Crystal record: InNbS4 (I-4)

InNbS4 was derived from SbNbS4 (I-4; itself made from GeS2 by substitution) by replacing Sb by In.

How was it computed?
Structure relaxed by PBEsol in the program VASP. Also run on that structure: the hybrid B3LYP (our DFT code). Relaxed separately: the machine-learned potential MACE-MPA-0 and r2SCAN+D3(BJ) (our DFT code).

Computing times, on virtual CPUs of a shared Intel Xeon (Granite Rapids) server
Method | k-points | One run
PBEsol (VASP) | 6×6×6 | not given
r2SCAN+D3(BJ) (our DFT code) | 6×6×6 | 28 s on 1 CPU
B3LYP (our DFT code) | 4×4×4 | 4.3 min on 1 CPU
MACE-MPA-0 | n/a | under 1 s on 1 CPU
One run is the wall time to compute the 6-atom cell from scratch, at fixed geometry with those k-points, plus any analysis of its bands, orbitals and charges, which differs between methods.

The formation energy's elemental references include the S8 molecule.

What does the calculation predict?
Band gap (eV): PBEsol gives 0.91, B3LYP gives 2.14, r2SCAN+D3(BJ) gives 1.26
Formation energy (eV/atom): PBEsol gives −0.589, MACE-MPA-0 gives −0.628, r2SCAN+D3(BJ) gives −0.845
Volume per atom (Å³): PBEsol gives 26.10, MACE-MPA-0 gives 29.36, r2SCAN+D3(BJ) gives 26.54
Bulk modulus (GPa): MACE-MPA-0 gives 15
Harmonic-mean electron mass (m_e): PBEsol gives 0.532, r2SCAN+D3(BJ) gives 0.565
Harmonic-mean hole mass (m_e): PBEsol gives 0.92, r2SCAN+D3(BJ) gives 0.99

In PBEsol the gap is indirect; the valence edge is mainly S p; the conduction edge is mainly Nb d and In s.

What is known of its stability?
At 0 K, PBEsol in our DFT code finds no imaginary vibration at the zone centre.

Where are the atoms?
{"space_group": "I-4 (No. 82)", "abc_angstrom": [5.495, 5.495, 10.373], "angles": [90, 90, 90], "sites": [["S", "8g", 0.2284, 0.2383, 0.3699], ["Nb", "2c", 0, 0.5, 0.25], ["In", "2a", 0, 0, 0]]}

Nb has 4 S at 2.28 Å; In has 4 S at 2.47 Å.